Monoclinic Hf4ZrSSe9 from first principles

Hf4ZrSSe9 was modelled from Hf5SSe9 (Cm; itself made from HfSe2 by substitution) by replacing 20% of the Hf by Zr in an ordered pattern.

How was it computed?
The geometry is from r2SCAN+D3(BJ) (VASP, 450 eV cutoff) under symmetry constraints. Single-point runs followed with the hybrid HSE06+D3(BJ) (VASP).

Computing times, on virtual CPUs of a shared Intel Xeon server
Method | k-points | One run
r2SCAN+D3(BJ) (VASP) | 7×4×7 | not given
r2SCAN+D3(BJ) (GPAW) | 7×4×7 | 73 min on 8 CPUs
HSE06+D3(BJ) (VASP) | 4×3×4 | not given
One run is the wall time to compute the 15-atom cell from scratch, at fixed geometry with those k-points, plus any analysis of its bands, orbitals and charges, which differs between methods.

The formation energy's elemental references include the S8 molecule.

What does the calculation predict?
Property | Method and value
Band gap (eV) | r2SCAN+D3(BJ) gives 0.76, HSE06+D3(BJ) gives 1.12
Formation energy (eV/atom) | r2SCAN+D3(BJ) gives −1.597
Volume per atom (Å³) | r2SCAN+D3(BJ) gives 24.93
Harmonic-mean hole mass (m_e) | r2SCAN+D3(BJ) gives 0.57

In r2SCAN+D3(BJ) the gap is indirect; the valence edge is mainly Se p; the conduction edge is mainly Hf d and Zr d. Rev-vdW-DF2 in the program VASP disagrees on the band gap, giving 0.33 eV. Local-orbital LDA in the program SIESTA disagrees on the band gap, giving 0.37 eV.

What is known of its stability?
At 0 K, the machine-learned potential PET-MAD-S 1.6+D3(BJ) finds no imaginary vibration in a supercell of 60 atoms.

Where are the atoms?
The crystal is monoclinic, Cm (No. 8), with a = 32.372 Å, b = 3.743 Å, c = 6.172 Å, β = 90.1°. Its sites are S 2a (0.4655, 0, 0.773); Se 2a (0.9329, 0, 0.257), 2a (0.8673, 0, 0.749), 2a (0.3334, 0, 0.251), 2a (0.2669, 0, 0.746), 2a (0.7334, 0, 0.248), 2a (0.6666, 0, 0.745), 2a (0.1334, 0, 0.248), 2a (0.0665, 0, 0.743), 2a (0.5339, 0, 0.252); Zr 2a (0.9992, 0, 0.995); Hf 2a (0.4007, 0, 0.001), 2a (0.8003, 0, 0.998), 2a (0.2002, 0, 0.996), 2a (0.5998, 0, 0.997).